Relaxed structures: HfZr2N3

The Zr and Hf atoms of HfZr2N3 were arranged in different patterns on the sites that they share. All patterns used one cell of 12 atoms with 6 of these sites, and the atoms and the lattice relaxed.

HfZr2N3 (P-3m1), relaxed in PBEsol (VASP):
{"group": "P-3m1", "cell": {"a": 3.148, "c": 16.28}, "sites": [["Hf", "2d", "1/3", "2/3", 0.4175], ["N", "1a", 0, 0, 0], ["N", "1b", 0, 0, 0.5], ["N", "2c", 0, 0, 0.1678], ["N", "2c", 0, 0, 0.3361], ["Zr", "2d", "1/3", "2/3", 0.0837], ["Zr", "2d", "1/3", "2/3", 0.7488]]}
